Relaxed structures: In6P2As3Sb

In In6P2As3Sb, every In atom was replaced by Al or Ga. Each began in the structure of In6P2As3Sb, and the atoms and the lattice relaxed within its symmetry.

In6P2As3Sb (P3m1), relaxed in LDA (GPAW):
{"group": "P3m1", "cell": {"a": 3.907, "c": 19.929}, "sites": [["As", "1b", "1/3", "2/3", 0.1592], ["As", "1c", "2/3", "1/3", 0.3247], ["As", "1c", "2/3", "1/3", 0.8381], ["In", "1a", 0, 0, 0.239], ["In", "1a", 0, 0, 0.757], ["In", "1b", "1/3", "2/3", 0.4026], ["In", "1b", "1/3", "2/3", 0.9221], ["In", "1c", "2/3", "1/3", 0.0742], ["In", "1c", "2/3", "1/3", 0.6054], ["P", "1a", 0, 0, 0.9985], ["P", "1b", "1/3", "2/3", 0.6764], ["Sb", "1a", 0, 0, 0.5027]]}

Al6P2As3Sb (P3m1), relaxed in PBEsol (VASP):
{"group": "P3m1", "cell": {"a": 3.655, "c": 18.889}, "sites": [["Al", "1a", 0, 0, 0.236], ["Al", "1a", 0, 0, 0.7599], ["Al", "1b", "1/3", "2/3", 0.3972], ["Al", "1b", "1/3", "2/3", 0.9237], ["Al", "1c", "2/3", "1/3", 0.0725], ["Al", "1c", "2/3", "1/3", 0.6113], ["As", "1b", "1/3", "2/3", 0.1577], ["As", "1c", "2/3", "1/3", 0.3225], ["As", "1c", "2/3", "1/3", 0.8393], ["P", "1a", 0, 0, 0.9984], ["P", "1b", "1/3", "2/3", 0.6787], ["Sb", "1a", 0, 0, 0.5029]]}

Al6P2As3Sb (P3m1), relaxed in LDA (GPAW):
{"group": "P3m1", "cell": {"a": 3.635, "c": 18.708}, "sites": [["Al", "1a", 0, 0, 0.2364], ["Al", "1a", 0, 0, 0.7596], ["Al", "1b", "1/3", "2/3", 0.398], ["Al", "1b", "1/3", "2/3", 0.9233], ["Al", "1c", "2/3", "1/3", 0.0728], ["Al", "1c", "2/3", "1/3", 0.6104], ["As", "1b", "1/3", "2/3", 0.158], ["As", "1c", "2/3", "1/3", 0.323], ["As", "1c", "2/3", "1/3", 0.839], ["P", "1a", 0, 0, 0.9984], ["P", "1b", "1/3", "2/3", 0.6782], ["Sb", "1a", 0, 0, 0.5028]]}

Ga6P2As3Sb (P3m1), relaxed in r2SCAN (VASP):
{"group": "P3m1", "cell": {"a": 3.719, "c": 19.052}, "sites": [["As", "1b", "1/3", "2/3", 0.1594], ["As", "1c", "2/3", "1/3", 0.3253], ["As", "1c", "2/3", "1/3", 0.8381], ["Ga", "1a", 0, 0, 0.235], ["Ga", "1a", 0, 0, 0.7605], ["Ga", "1b", "1/3", "2/3", 0.3981], ["Ga", "1b", "1/3", "2/3", 0.9241], ["Ga", "1c", "2/3", "1/3", 0.0715], ["Ga", "1c", "2/3", "1/3", 0.6124], ["P", "1a", 0, 0, 0.9985], ["P", "1b", "1/3", "2/3", 0.6752], ["Sb", "1a", 0, 0, 0.5021]]}

Ga6P2As3Sb (P3m1), relaxed in PBEsol (VASP):
{"group": "P3m1", "cell": {"a": 3.694, "c": 18.947}, "sites": [["As", "1b", "1/3", "2/3", 0.1586], ["As", "1c", "2/3", "1/3", 0.3245], ["As", "1c", "2/3", "1/3", 0.8385], ["Ga", "1a", 0, 0, 0.2365], ["Ga", "1a", 0, 0, 0.758], ["Ga", "1b", "1/3", "2/3", 0.3996], ["Ga", "1b", "1/3", "2/3", 0.924], ["Ga", "1c", "2/3", "1/3", 0.0716], ["Ga", "1c", "2/3", "1/3", 0.6111], ["P", "1a", 0, 0, 0.9983], ["P", "1b", "1/3", "2/3", 0.6765], ["Sb", "1a", 0, 0, 0.5028]]}

Ga6P2As3Sb (P3m1), relaxed in LDA (GPAW):
{"group": "P3m1", "cell": {"a": 3.675, "c": 18.795}, "sites": [["As", "1b", "1/3", "2/3", 0.1589], ["As", "1c", "2/3", "1/3", 0.3248], ["As", "1c", "2/3", "1/3", 0.8384], ["Ga", "1a", 0, 0, 0.2373], ["Ga", "1a", 0, 0, 0.7574], ["Ga", "1b", "1/3", "2/3", 0.4006], ["Ga", "1b", "1/3", "2/3", 0.9234], ["Ga", "1c", "2/3", "1/3", 0.0721], ["Ga", "1c", "2/3", "1/3", 0.6095], ["P", "1a", 0, 0, 0.9983], ["P", "1b", "1/3", "2/3", 0.6765], ["Sb", "1a", 0, 0, 0.5027]]}

Ga6P2As3Sb (P3m1), held on the lattice of In6P2As3Sb, relaxed in r2SCAN (VASP):
{"group": "P3m1", "cell": {"a": 3.98, "c": 20.236}, "sites": [["As", "1b", "1/3", "2/3", 0.1605], ["As", "1c", "2/3", "1/3", 0.3216], ["As", "1c", "2/3", "1/3", 0.8079], ["Ga", "1a", 0, 0, 0.2582], ["Ga", "1a", 0, 0, 0.7748], ["Ga", "1b", "1/3", "2/3", 0.3991], ["Ga", "1b", "1/3", "2/3", 0.961], ["Ga", "1c", "2/3", "1/3", 0.1148], ["Ga", "1c", "2/3", "1/3", 0.6007], ["P", "1a", 0, 0, 0.9865], ["P", "1b", "1/3", "2/3", 0.6329], ["Sb", "1a", 0, 0, 0.4822]]}

Ga6P2As3Sb (P3m1), held on the lattice of In6P2As3Sb, relaxed in PBEsol (VASP):
{"group": "P3m1", "cell": {"a": 3.941, "c": 20.212}, "sites": [["As", "1b", "1/3", "2/3", 0.1638], ["As", "1c", "2/3", "1/3", 0.3212], ["As", "1c", "2/3", "1/3", 0.8209], ["Ga", "1a", 0, 0, 0.2442], ["Ga", "1a", 0, 0, 0.7825], ["Ga", "1b", "1/3", "2/3", 0.3905], ["Ga", "1b", "1/3", "2/3", 0.9612], ["Ga", "1c", "2/3", "1/3", 0.1015], ["Ga", "1c", "2/3", "1/3", 0.5995], ["P", "1a", 0, 0, 0.9996], ["P", "1b", "1/3", "2/3", 0.6345], ["Sb", "1a", 0, 0, 0.4806]]}

Ga6P2As3Sb (P3m1), held on the lattice of In6P2As3Sb, relaxed in LDA (GPAW):
{"group": "P3m1", "cell": {"a": 3.907, "c": 19.928}, "sites": [["As", "1b", "1/3", "2/3", 0.1606], ["As", "1c", "2/3", "1/3", 0.3162], ["As", "1c", "2/3", "1/3", 0.8362], ["Ga", "1a", 0, 0, 0.237], ["Ga", "1a", 0, 0, 0.7915], ["Ga", "1b", "1/3", "2/3", 0.387], ["Ga", "1b", "1/3", "2/3", 0.9528], ["Ga", "1c", "2/3", "1/3", 0.0909], ["Ga", "1c", "2/3", "1/3", 0.6048], ["P", "1a", 0, 0, 0.0033], ["P", "1b", "1/3", "2/3", 0.6418], ["Sb", "1a", 0, 0, 0.4778]]}
